Crystal record: SrY3Si4 (Cm)

This crystal was built from YSi (Cmcm) by replacing 25% of the Y by Sr in an ordered pattern.

Method
VASP relaxed the cell in r2SCAN, with PBE PAW potentials (Si, Sr_sv, Y_sv), a 450 eV cutoff, Gaussian smearing of 0.1 eV. A copy was also relaxed with PBEsol (VASP) and the machine-learned potential PET-OMAD-S.

Computing times, on virtual CPUs of a shared Intel Xeon server
Method | k-points | One run
r2SCAN (VASP) | 8×7×7 | 3 min on 4 CPUs
PBEsol (VASP) | 8×7×7 | 2.4 min on 2 CPUs
PET-OMAD-S | n/a | under 1 s on 1 CPU
One run is the wall time to compute the 8-atom cell from scratch, at fixed geometry with those k-points, plus any analysis of its bands, orbitals and charges, which differs between methods.

The density of states is a broadened average over interpolated bands, and can be 20% or more from the value at the Fermi level itself.

Properties
Property | Method and value
Formation energy (eV/atom) | r2SCAN gives −0.752, PBEsol gives −0.757, PET-OMAD-S gives −0.765
Volume per atom (Å³) | r2SCAN gives 22.96, PBEsol gives 22.23, PET-OMAD-S gives 22.13
Bulk modulus (GPa) | PET-OMAD-S gives 77
Density of states within 0.4 eV of E_F (states/eV per atom) | r2SCAN gives 0.52, PBEsol gives 0.57

It has no band gap in r2SCAN, and the states at the Fermi level are mainly Y d.

Stability
At 0 K, PET-OMAD-S finds no imaginary vibration in a supercell of 64 atoms. Its r2SCAN energy of mixing from YSi and SrSi in the Cmcm structure is +73 meV/atom.

Structure
data_SrY3Si4
_symmetry_space_group_name_H-M 'Cm'
_symmetry_Int_Tables_number 8
_cell_length_a 8.783
_cell_length_b 7.764
_cell_length_c 5.816
_cell_angle_alpha 90
_cell_angle_beta 112.14
_cell_angle_gamma 90
loop_
_atom_site_label
_atom_site_fract_x
_atom_site_fract_y
_atom_site_fract_z
Si1 0.6573 0 0.1323
Si2 0.1677 0 0.1683
Si3 0.09 0.2476 0.8601
Sr1 0.801 0 0.7028
Y1 0.3064 0 0.7246
Y2 0.4438 0.2512 0.2759